Relaxed structures: GeSi11

In GeSi11, one Si atom in 33 (site 6 of 8) was replaced by Ga or In. All runs used one cell of 36 atoms, in which the atoms and the lattice relaxed.

Ga substituting for Si (site 6 of 8) in GeSi11 (Fmm2), 1 in 33, relaxed in r2SCAN:
{"group": "Fmm2", "cell": {"a": 9.417, "b": 11.632, "c": 28.3}, "sites": [["Ga", "4a", 0, 0, 0.7271], ["Ge", "4a", 0, 0, 0.3927], ["Ge", "8c", 0, 0.166, 0.8938], ["Si", "4a", 0, 0, 0.0607], ["Si", "4a", 0, 0, 0.2723], ["Si", "4a", 0, 0, 0.6073], ["Si", "4a", 0, 0, 0.9426], ["Si", "8c", 0, 0.1658, 0.5599], ["Si", "8c", 0, 0.1661, 0.226], ["Si", "8c", 0, 0.1662, 0.4418], ["Si", "8c", 0, 0.1683, 0.1067], ["Si", "8c", 0, 0.1695, 0.7733], ["Si", "8d", 0.1795, 0, 0.0014], ["Si", "8d", 0.1811, 0, 0.3314], ["Si", "8d", 0.1818, 0, 0.6657], ["Si", "16e", 0.1791, 0.1666, 0.166], ["Si", "16e", 0.1794, 0.1676, 0.8324], ["Si", "16e", 0.1797, 0.1666, 0.5008]]}

Ga substituting for Si (site 6 of 8) in GeSi11 (Fmm2), 1 in 33, relaxed in PBEsol:
{"group": "Fmm2", "cell": {"a": 9.399, "b": 11.614, "c": 28.259}, "sites": [["Ga", "4a", 0, 0, 0.7271], ["Ge", "4a", 0, 0, 0.3926], ["Ge", "8c", 0, 0.1659, 0.8939], ["Si", "4a", 0, 0, 0.0609], ["Si", "4a", 0, 0, 0.2722], ["Si", "4a", 0, 0, 0.6073], ["Si", "4a", 0, 0, 0.9428], ["Si", "8c", 0, 0.1657, 0.5599], ["Si", "8c", 0, 0.1661, 0.4418], ["Si", "8c", 0, 0.1661, 0.226], ["Si", "8c", 0, 0.1684, 0.1068], ["Si", "8c", 0, 0.1695, 0.7732], ["Si", "8d", 0.1795, 0, 0.0016], ["Si", "8d", 0.1812, 0, 0.3313], ["Si", "8d", 0.1816, 0, 0.6658], ["Si", "16e", 0.1792, 0.1666, 0.166], ["Si", "16e", 0.1793, 0.1676, 0.8323], ["Si", "16e", 0.1798, 0.1666, 0.5009]]}

In substituting for Si (site 6 of 8) in GeSi11 (Fmm2), 1 in 33, spin-polarized, relaxed in PBEsol:
{"group": "Fmm2", "cell": {"a": 9.41, "b": 11.622, "c": 28.556}, "sites": [["Ge", "4a", 0, 0, 0.392], ["Ge", "8c", 0, 0.1644, 0.8954], ["In", "4a", 0, 0, 0.7281], ["Si", "4a", 0, 0, 0.0613], ["Si", "4a", 0, 0, 0.2721], ["Si", "4a", 0, 0, 0.6052], ["Si", "4a", 0, 0, 0.9444], ["Si", "8c", 0, 0.1642, 0.2252], ["Si", "8c", 0, 0.1651, 0.4416], ["Si", "8c", 0, 0.1661, 0.5586], ["Si", "8c", 0, 0.1702, 0.106], ["Si", "8c", 0, 0.1803, 0.7769], ["Si", "8d", 0.1794, 0, 0.0023], ["Si", "8d", 0.1808, 0, 0.3311], ["Si", "8d", 0.1863, 0, 0.6615], ["Si", "16e", 0.1772, 0.1675, 0.165], ["Si", "16e", 0.179, 0.168, 0.8346], ["Si", "16e", 0.1797, 0.1665, 0.5002]]}

In substituting for Si (site 6 of 8) in GeSi11 (Fmm2), 1 in 33, spin-polarized, relaxed in r2SCAN (second run):
{"group": "Fmm2", "cell": {"a": 9.441, "b": 11.666, "c": 28.496}, "sites": [["Ge", "4a", 0, 0, 0.3923], ["Ge", "8c", 0, 0.1648, 0.8952], ["In", "4a", 0, 0, 0.7281], ["Si", "4a", 0, 0, 0.061], ["Si", "4a", 0, 0, 0.2722], ["Si", "4a", 0, 0, 0.6055], ["Si", "4a", 0, 0, 0.944], ["Si", "8c", 0, 0.164, 0.2255], ["Si", "8c", 0, 0.1654, 0.4417], ["Si", "8c", 0, 0.166, 0.5587], ["Si", "8c", 0, 0.17, 0.106], ["Si", "8c", 0, 0.18, 0.7768], ["Si", "8d", 0.1796, 0, 0.002], ["Si", "8d", 0.1812, 0, 0.3314], ["Si", "8d", 0.1876, 0, 0.6614], ["Si", "16e", 0.1774, 0.1676, 0.1652], ["Si", "16e", 0.1796, 0.1681, 0.8345], ["Si", "16e", 0.18, 0.1665, 0.5003]]}
